Relaxed structures: Rb2NaHoF6

In Rb2NaHoF6, every Na atom was replaced by Li, K or Ag. Each began in the structure of Rb2NaHoF6, and the atoms and the lattice relaxed within its symmetry.

Rb2NaHoF6 (I4/m), spin-polarized, relaxed in PBEsol (VASP):
{"group": "I4/m", "cell": {"a": 6.209, "c": 8.92}, "sites": [["F", "4e", 0, 0, 0.2574], ["F", "8h", 0.2018, 0.7164, 0.5], ["Ho", "2b", 0, 0, 0.5], ["Na", "2a", 0, 0, 0], ["Rb", "4d", 0, 0.5, 0.25]]}

Rb2AgHoF6 (I4/m), held on the lattice of Rb2NaHoF6, spin-polarized, relaxed in PBEsol (VASP):
{"group": "I4/m", "cell": {"a": 6.208, "c": 8.919}, "sites": [["Ag", "2a", 0, 0, 0], ["F", "4e", 0, 0, 0.2599], ["F", "8h", 0.175, 0.7013, 0.5], ["Ho", "2b", 0, 0, 0.5], ["Rb", "4d", 0, 0.5, 0.25]]}
